Tetragonal LaYBi from first principles

The starting structure is a calculated one from the Alexandria database (agm005631602).

Structure relaxed by r2SCAN in our DFT code. Also run on that structure: the hybrid HSE06 (our DFT code). Relaxed separately: PBEsol (our DFT code) and the machine-learned potential PET-MAD-S 1.6.

Computing times, on virtual CPUs of a shared Intel Xeon server
Method | k-points | One run
r2SCAN (our DFT code) | 8×8×4 | 1.9 min on 1 CPU
r2SCAN (VASP) | 8×8×4 | not given
PBEsol (our DFT code) | 8×8×4 | 70 s on 1 CPU
r2SCAN+SOC (our DFT code) | 8×8×4 | 3.9 min on 2 CPUs
HSE06 (our DFT code) | 8×8×4 | 3.5 min on 6 CPUs
HISS (our DFT code) | 8×8×4 | 3.1 min on 6 CPUs
PET-MAD-S 1.6 | n/a | under 1 s on 1 CPU
One run is the wall time to compute the 6-atom cell from scratch, at fixed geometry with those k-points, plus any analysis of its bands, orbitals and charges, which differs between methods.

HSE06 tends to make a metal's bands too wide and its moments too large, so a GGA is often nearer to measurement. The density of states is a broadened average over interpolated bands, and can be 20% or more from the value at the Fermi level itself.

The crystal is tetragonal (P4/nmm). Its primitive cell in extended XYZ format, in Å:
6
Lattice="4.6771 0 0 0 4.6771 0 0 0 8.9909" pbc="T T T"
Y 0 0 0
Y 2.339 2.339 0
La 2.339 0 3.156
La 0 2.339 5.835
Bi 2.339 0 6.59
Bi 0 2.339 2.401

Property | r2SCAN | HSE06 | PBEsol | PET-MAD-S 1.6
Formation energy (eV/atom) | −0.864 | n/a | −0.740 | −0.864
Volume per atom (Å³) | 32.78 | n/a | 31.41 | 32.18
Bulk modulus (GPa) | n/a | n/a | 56 | 57
Density of states at E_F (states/eV per atom) | 0.84 | 0.65 | 1.04 | n/a
Shear modulus (GPa) | n/a | n/a | 30 | 28
Debye temperature from elasticity (K) | n/a | n/a | 207 | 202
Highest phonon at Γ (cm⁻¹) | n/a | n/a | 168 | 172

It has no band gap in r2SCAN, and the states at the Fermi level are mainly La d and Y d. It has none in HSE06 or HISS either.

At 0 K, PBEsol finds no imaginary vibration at the zone centre.